K5Cl3Br2 (R-3m)

The starting structure is that of KCl (Fm-3m), with 2/5 of the Cl replaced by Br in one ordered arrangement.

PBEsol: plane-wave DFT (VASP), gave the structure
PET-OMAD-S: machine-learned potential, relaxed for itself

Computing times, on virtual CPUs of a shared server
Method | k-points | One run
PBEsol (VASP) | 6×6×6 | 2.7 min on 1 CPU
PET-OMAD-S | n/a | under 1 s on 1 CPU
One run is the wall time to compute the 10-atom cell from scratch, at fixed geometry with those k-points, plus any analysis of its bands, orbitals and charges, which differs between methods.

The formation energy's elemental references include the Br2 molecule.

Trigonal, R-3m (No. 166, hexagonal axes), with a = 4.501 Å, c = 55.248 Å
Cl 6c (0, 0, 0.3013), 3b (0, 0, 1/2)
K 3a (0, 0, 0), 6c (0, 0, 0.3974), 6c (0, 0, 0.1987)
Br 6c (0, 0, 0.0993)

Property | PBEsol | PET-OMAD-S
Band gap (eV) | 4.51 | n/a
Formation energy (eV/atom) | −1.927 | −1.925
Volume per atom (Å³) | 32.31 | 32.23
Bulk modulus (GPa) | n/a | 18
Harmonic-mean electron mass (m_e) | 0.407 | n/a
Harmonic-mean hole mass (m_e) | 1.83 | n/a

In PBEsol the gap is direct; the valence edge is mainly Br p.

A sample of this composition has been made, with a cell that fits Fm-3m (Cordero-Borboa et al., 2005).

At 0 K, PET-OMAD-S finds no imaginary vibration in a supercell of 40 atoms.